Tetragonal Ca3Tb4Mn4Sn13 from first principles

The starting structure is that of Ca7Ni4Sn13 (P4/m), with the Ca on one of its sites replaced by Tb, and Ni replaced by Mn.

VASP relaxed the atoms and the lattice in PBE, with PBE PAW potentials (Ca_pv, Mn_pv, Sn_d, Tb_3), a 520 eV cutoff, Gaussian smearing of 0.1 eV and 2×2×6 k-points along the computed cell's own vectors. The spins are collinear and spin–orbit coupling is left out, so no moment has an orbital part. An atom's moment is the part within a sphere round it, so the atoms' moments needn't add up to the cell's. In a test, such moments on V to Ni lay typically 0.2 to 0.4 μB from measured ordered moments. In a test, a search of spin orders like the one below ended with antiparallel spins for three in four known antiferromagnets, and with parallel ones for seven in eight ferromagnets.

Computing times, on virtual CPUs of a shared Intel Xeon server
Method | k-points | Work | Runs | Total CPU time
PBE (VASP) | 2×2×6 | 1 cell of 24 atoms, relaxed | 5 | 9 h
A total includes any relaxation, mostly from another method's geometry, and further runs for band edges, spin states, other properties or references, whose cells and meshes can differ.

The 4f electrons of Tb are frozen in the core, as in Tb³⁺, so no computed moment includes theirs. By Hund's rules the free ion has 9 μB, from spin and orbit together, and a crystal's field can lower that. The PBE formation energy is against the pure elements, each relaxed by the same method, and has no fitted corrections. In a test on known compounds, such values lay typically 0.05 eV per atom from measured enthalpies, and over 0.18 in one case of ten. It doesn't show whether the crystal is stable against other compounds.

The crystal is tetragonal, P4/m (No. 83), with a = 11.528 Å, c = 4.563 Å. These and the sites are of the conventional cell, and the computed one has 24 atoms.

Element | Site | Position | Spin moment in PBE, without the 4f electrons of Tb (μB)
Ca | 1d | 1/2, 1/2, 1/2 | −0.07
Ca | 2e | 0, 1/2, 0 | 0.00
Mn | 4k | 0.2178, 0.3736, 1/2 | 2.97
Sn | 4k | 0.0131, 0.2736, 1/2 | −0.03
Sn | 4k | 0.3903, 0.2136, 1/2 | −0.05
Sn | 4j | 0.3144, 0.4184, 0 | −0.07
Sn | 1b | 0, 0, 1/2 | 0.02
Tb | 4j | 0.1727, 0.1668, 0 | 0.01

Property | Method and value
Net spin moment of the 24-atom cell, without the 4f electrons of Tb | PBE gives 11.98 μB
Formation energy | PBE gives −0.378 eV/atom
Volume | PBE gives 25.27 Å³ per atom

In PBE the state given has parallel spins, and no gap or one of under 0.1 eV. Its spins started with sizes of 4 μB on Mn. The crystal was first relaxed from a start with parallel spins, and two other patterns of signs were then tried at that geometry. The first state is the one given. The nearest other had antiparallel spins that don't cancel, with a net moment of 5.78 μB for this cell, and lay 42 meV per atom of Mn above it. An order that wasn't tried may lie lower. The relaxation kept the symmetry of the atoms and their starting spins. Any distortions of under 0.02 Å were then averaged out.